Relaxed structures: In2Al3AsSb4

In In2Al3AsSb4, every Sb atom was replaced by P or Bi. Each began in the structure of In2Al3AsSb4, and the atoms and the lattice relaxed within its symmetry.

In2Al3AsSb4 (R3m), relaxed in r2SCAN (our DFT code):
{"group": "R3m", "cell": {"a": 4.403, "c": 54.145}, "sites": [["Al", "3a", 0, 0, 0.2029], ["Al", "3a", 0, 0, 0.3989], ["Al", "3a", 0, 0, 0.9999], ["As", "3a", 0, 0, 0.5484], ["In", "3a", 0, 0, 0.5974], ["In", "3a", 0, 0, 0.8004], ["Sb", "3a", 0, 0, 0.1537], ["Sb", "3a", 0, 0, 0.3494], ["Sb", "3a", 0, 0, 0.7482], ["Sb", "3a", 0, 0, 0.9508]]}

In2Al3AsSb4 (R3m), relaxed in PBEsol (our DFT code):
{"group": "R3m", "cell": {"a": 4.387, "c": 53.91}, "sites": [["Al", "3a", 0, 0, 0.0001], ["Al", "3a", 0, 0, 0.6011], ["Al", "3a", 0, 0, 0.7969], ["As", "3a", 0, 0, 0.4518], ["In", "3a", 0, 0, 0.1996], ["In", "3a", 0, 0, 0.4028], ["Sb", "3a", 0, 0, 0.0493], ["Sb", "3a", 0, 0, 0.2517], ["Sb", "3a", 0, 0, 0.6506], ["Sb", "3a", 0, 0, 0.8462]]}

In2Al3AsSb4 (R3m), relaxed in r2SCAN+SOC (our DFT code):
{"group": "R3m", "cell": {"a": 4.402, "c": 54.147}, "sites": [["Al", "3a", 0, 0, 0.2029], ["Al", "3a", 0, 0, 0.3989], ["Al", "3a", 0, 0, 0.9999], ["As", "3a", 0, 0, 0.5484], ["In", "3a", 0, 0, 0.5973], ["In", "3a", 0, 0, 0.8004], ["Sb", "3a", 0, 0, 0.1538], ["Sb", "3a", 0, 0, 0.3494], ["Sb", "3a", 0, 0, 0.7482], ["Sb", "3a", 0, 0, 0.9508]]}

In2Al3AsSb4 (R3m), relaxed in HISS (our DFT code):
{"group": "R3m", "cell": {"a": 4.378, "c": 53.802}, "sites": [["Al", "3a", 0, 0, 0.2028], ["Al", "3a", 0, 0, 0.3989], ["Al", "3a", 0, 0, 0.9999], ["As", "3a", 0, 0, 0.5485], ["In", "3a", 0, 0, 0.5974], ["In", "3a", 0, 0, 0.8004], ["Sb", "3a", 0, 0, 0.1536], ["Sb", "3a", 0, 0, 0.3494], ["Sb", "3a", 0, 0, 0.7483], ["Sb", "3a", 0, 0, 0.9507]]}

In2Al3AsSb4 (R3m), relaxed in HSE06 (our DFT code):
{"group": "R3m", "cell": {"a": 4.398, "c": 54.084}, "sites": [["Al", "3a", 0, 0, 0.2028], ["Al", "3a", 0, 0, 0.3989], ["Al", "3a", 0, 0, 0], ["As", "3a", 0, 0, 0.5484], ["In", "3a", 0, 0, 0.5975], ["In", "3a", 0, 0, 0.8003], ["Sb", "3a", 0, 0, 0.1537], ["Sb", "3a", 0, 0, 0.3494], ["Sb", "3a", 0, 0, 0.7482], ["Sb", "3a", 0, 0, 0.9509]]}

In2Al3AsSb4 (R3m), relaxed in LDA (CP2K):
{"group": "R3m", "cell": {"a": 4.352, "c": 53.439}, "sites": [["Al", "3a", 0, 0, 0.203], ["Al", "3a", 0, 0, 0.3989], ["Al", "3a", 0, 0, 0], ["As", "3a", 0, 0, 0.5482], ["In", "3a", 0, 0, 0.5973], ["In", "3a", 0, 0, 0.8003], ["Sb", "3a", 0, 0, 0.1537], ["Sb", "3a", 0, 0, 0.3494], ["Sb", "3a", 0, 0, 0.7482], ["Sb", "3a", 0, 0, 0.9508]]}

In2Al3AsP4 (R3m), relaxed in r2SCAN (our DFT code):
{"group": "R3m", "cell": {"a": 4.021, "c": 49.291}, "sites": [["Al", "3a", 0, 0, 0.0022], ["Al", "3a", 0, 0, 0.1988], ["Al", "3a", 0, 0, 0.3985], ["As", "3a", 0, 0, 0.5484], ["In", "3a", 0, 0, 0.6018], ["In", "3a", 0, 0, 0.7983], ["P", "3a", 0, 0, 0.151], ["P", "3a", 0, 0, 0.3503], ["P", "3a", 0, 0, 0.7464], ["P", "3a", 0, 0, 0.9544]]}

In2Al3AsP4 (R3m), relaxed in PBEsol (our DFT code):
{"group": "R3m", "cell": {"a": 4.012, "c": 49.113}, "sites": [["Al", "3a", 0, 0, 0.0023], ["Al", "3a", 0, 0, 0.1987], ["Al", "3a", 0, 0, 0.3985], ["As", "3a", 0, 0, 0.5485], ["In", "3a", 0, 0, 0.6019], ["In", "3a", 0, 0, 0.7983], ["P", "3a", 0, 0, 0.1508], ["P", "3a", 0, 0, 0.3502], ["P", "3a", 0, 0, 0.7464], ["P", "3a", 0, 0, 0.9543]]}

In2Al3AsP4 (R3m), relaxed in r2SCAN+SOC (our DFT code):
{"group": "R3m", "cell": {"a": 4.02, "c": 49.282}, "sites": [["Al", "3a", 0, 0, 0.6015], ["Al", "3a", 0, 0, 0.8012], ["Al", "3a", 0, 0, 0.9978], ["As", "3a", 0, 0, 0.4516], ["In", "3a", 0, 0, 0.2017], ["In", "3a", 0, 0, 0.3982], ["P", "3a", 0, 0, 0.0456], ["P", "3a", 0, 0, 0.2536], ["P", "3a", 0, 0, 0.6497], ["P", "3a", 0, 0, 0.8491]]}

In2Al3AsP4 (R3m), relaxed in HISS (our DFT code):
{"group": "R3m", "cell": {"a": 4.002, "c": 49.012}, "sites": [["Al", "3a", 0, 0, 0.6015], ["Al", "3a", 0, 0, 0.8013], ["Al", "3a", 0, 0, 0.9979], ["As", "3a", 0, 0, 0.4515], ["In", "3a", 0, 0, 0.2016], ["In", "3a", 0, 0, 0.3981], ["P", "3a", 0, 0, 0.0458], ["P", "3a", 0, 0, 0.2534], ["P", "3a", 0, 0, 0.6497], ["P", "3a", 0, 0, 0.8492]]}

In2Al3AsP4 (R3m), relaxed in HSE06 (our DFT code):
{"group": "R3m", "cell": {"a": 4.02, "c": 49.254}, "sites": [["Al", "3a", 0, 0, 0.0022], ["Al", "3a", 0, 0, 0.1987], ["Al", "3a", 0, 0, 0.3985], ["As", "3a", 0, 0, 0.5485], ["In", "3a", 0, 0, 0.6019], ["In", "3a", 0, 0, 0.7983], ["P", "3a", 0, 0, 0.1509], ["P", "3a", 0, 0, 0.3503], ["P", "3a", 0, 0, 0.7465], ["P", "3a", 0, 0, 0.9544]]}

In2Al3AsP4 (R3m), relaxed in LDA (CP2K):
{"group": "R3m", "cell": {"a": 3.984, "c": 48.78}, "sites": [["Al", "3a", 0, 0, 0.6014], ["Al", "3a", 0, 0, 0.8012], ["Al", "3a", 0, 0, 0.9978], ["As", "3a", 0, 0, 0.4516], ["In", "3a", 0, 0, 0.2017], ["In", "3a", 0, 0, 0.3982], ["P", "3a", 0, 0, 0.0456], ["P", "3a", 0, 0, 0.2536], ["P", "3a", 0, 0, 0.6497], ["P", "3a", 0, 0, 0.8491]]}

In2Al3AsBi4 (R3m), relaxed in PBEsol (our DFT code):
{"group": "R3m", "cell": {"a": 4.494, "c": 55.393}, "sites": [["Al", "3a", 0, 0, 0.0006], ["Al", "3a", 0, 0, 0.601], ["Al", "3a", 0, 0, 0.7958], ["As", "3a", 0, 0, 0.4519], ["Bi", "3a", 0, 0, 0.05], ["Bi", "3a", 0, 0, 0.2514], ["Bi", "3a", 0, 0, 0.6508], ["Bi", "3a", 0, 0, 0.8453], ["In", "3a", 0, 0, 0.1991], ["In", "3a", 0, 0, 0.4041]]}

In2Al3AsBi4 (R3m), relaxed in r2SCAN+SOC (our DFT code):
{"group": "R3m", "cell": {"a": 4.508, "c": 55.826}, "sites": [["Al", "3a", 0, 0, 0.2043], ["Al", "3a", 0, 0, 0.3987], ["Al", "3a", 0, 0, 0.9993], ["As", "3a", 0, 0, 0.5482], ["Bi", "3a", 0, 0, 0.1549], ["Bi", "3a", 0, 0, 0.3492], ["Bi", "3a", 0, 0, 0.7485], ["Bi", "3a", 0, 0, 0.9503], ["In", "3a", 0, 0, 0.5959], ["In", "3a", 0, 0, 0.8007]]}

In2Al3AsBi4 (R3m), relaxed in HISS (our DFT code):
{"group": "R3m", "cell": {"a": 4.477, "c": 55.151}, "sites": [["Al", "3a", 0, 0, 0.2037], ["Al", "3a", 0, 0, 0.3989], ["Al", "3a", 0, 0, 0.9994], ["As", "3a", 0, 0, 0.5485], ["Bi", "3a", 0, 0, 0.1543], ["Bi", "3a", 0, 0, 0.3492], ["Bi", "3a", 0, 0, 0.7486], ["Bi", "3a", 0, 0, 0.9501], ["In", "3a", 0, 0, 0.5964], ["In", "3a", 0, 0, 0.8008]]}

In2Al3AsBi4 (R3m), relaxed in HSE06 (our DFT code):
{"group": "R3m", "cell": {"a": 4.502, "c": 55.514}, "sites": [["Al", "3a", 0, 0, 0.2039], ["Al", "3a", 0, 0, 0.3989], ["Al", "3a", 0, 0, 0.9995], ["As", "3a", 0, 0, 0.5484], ["Bi", "3a", 0, 0, 0.1545], ["Bi", "3a", 0, 0, 0.3492], ["Bi", "3a", 0, 0, 0.7485], ["Bi", "3a", 0, 0, 0.9502], ["In", "3a", 0, 0, 0.5962], ["In", "3a", 0, 0, 0.8008]]}

In2Al3AsBi4 (R3m), relaxed in LDA (CP2K):
{"group": "R3m", "cell": {"a": 4.446, "c": 54.741}, "sites": [["Al", "3a", 0, 0, 0.204], ["Al", "3a", 0, 0, 0.3989], ["Al", "3a", 0, 0, 0.9995], ["As", "3a", 0, 0, 0.5481], ["Bi", "3a", 0, 0, 0.1545], ["Bi", "3a", 0, 0, 0.3492], ["Bi", "3a", 0, 0, 0.7485], ["Bi", "3a", 0, 0, 0.9502], ["In", "3a", 0, 0, 0.5962], ["In", "3a", 0, 0, 0.8008]]}

In2Al3AsBi4 (R3m), held on the lattice of In2Al3AsSb4, relaxed in r2SCAN (our DFT code):
{"group": "R3m", "cell": {"a": 4.403, "c": 54.133}, "sites": [["Al", "3a", 0, 0, 0.2044], ["Al", "3a", 0, 0, 0.399], ["Al", "3a", 0, 0, 0.9996], ["As", "3a", 0, 0, 0.5477], ["Bi", "3a", 0, 0, 0.1549], ["Bi", "3a", 0, 0, 0.3492], ["Bi", "3a", 0, 0, 0.7484], ["Bi", "3a", 0, 0, 0.9503], ["In", "3a", 0, 0, 0.5958], ["In", "3a", 0, 0, 0.8007]]}

In2Al3AsBi4 (R3m), held on the lattice of In2Al3AsSb4, relaxed in PBEsol (our DFT code):
{"group": "R3m", "cell": {"a": 4.387, "c": 53.896}, "sites": [["Al", "3a", 0, 0, 0.0005], ["Al", "3a", 0, 0, 0.601], ["Al", "3a", 0, 0, 0.7953], ["As", "3a", 0, 0, 0.4526], ["Bi", "3a", 0, 0, 0.0499], ["Bi", "3a", 0, 0, 0.2514], ["Bi", "3a", 0, 0, 0.6508], ["Bi", "3a", 0, 0, 0.8449], ["In", "3a", 0, 0, 0.1992], ["In", "3a", 0, 0, 0.4044]]}

In2Al3AsBi4 (R3m), held on the lattice of In2Al3AsSb4, relaxed in r2SCAN+SOC (our DFT code):
{"group": "R3m", "cell": {"a": 4.403, "c": 54.136}, "sites": [["Al", "3a", 0, 0, 0.0004], ["Al", "3a", 0, 0, 0.6011], ["Al", "3a", 0, 0, 0.7953], ["As", "3a", 0, 0, 0.4525], ["Bi", "3a", 0, 0, 0.0497], ["Bi", "3a", 0, 0, 0.2516], ["Bi", "3a", 0, 0, 0.6508], ["Bi", "3a", 0, 0, 0.8449], ["In", "3a", 0, 0, 0.1994], ["In", "3a", 0, 0, 0.4043]]}

In2Al3AsBi4 (R3m), held on the lattice of In2Al3AsSb4, relaxed in HISS (our DFT code):
{"group": "R3m", "cell": {"a": 4.378, "c": 53.793}, "sites": [["Al", "3a", 0, 0, 0.0004], ["Al", "3a", 0, 0, 0.601], ["Al", "3a", 0, 0, 0.7959], ["As", "3a", 0, 0, 0.452], ["Bi", "3a", 0, 0, 0.0498], ["Bi", "3a", 0, 0, 0.2515], ["Bi", "3a", 0, 0, 0.6508], ["Bi", "3a", 0, 0, 0.8454], ["In", "3a", 0, 0, 0.1993], ["In", "3a", 0, 0, 0.4039]]}

In2Al3AsBi4 (R3m), held on the lattice of In2Al3AsSb4, relaxed in HSE06 (our DFT code):
{"group": "R3m", "cell": {"a": 4.399, "c": 54.072}, "sites": [["Al", "3a", 0, 0, 0.2043], ["Al", "3a", 0, 0, 0.3989], ["Al", "3a", 0, 0, 0.9996], ["As", "3a", 0, 0, 0.5478], ["Bi", "3a", 0, 0, 0.1548], ["Bi", "3a", 0, 0, 0.3492], ["Bi", "3a", 0, 0, 0.7484], ["Bi", "3a", 0, 0, 0.9503], ["In", "3a", 0, 0, 0.596], ["In", "3a", 0, 0, 0.8006]]}

In2Al3AsBi4 (R3m), held on the lattice of In2Al3AsSb4, relaxed in LDA (CP2K):
{"group": "R3m", "cell": {"a": 4.352, "c": 53.428}, "sites": [["Al", "3a", 0, 0, 0.0004], ["Al", "3a", 0, 0, 0.601], ["Al", "3a", 0, 0, 0.7955], ["As", "3a", 0, 0, 0.4525], ["Bi", "3a", 0, 0, 0.0497], ["Bi", "3a", 0, 0, 0.2516], ["Bi", "3a", 0, 0, 0.6508], ["Bi", "3a", 0, 0, 0.8451], ["In", "3a", 0, 0, 0.1993], ["In", "3a", 0, 0, 0.4041]]}
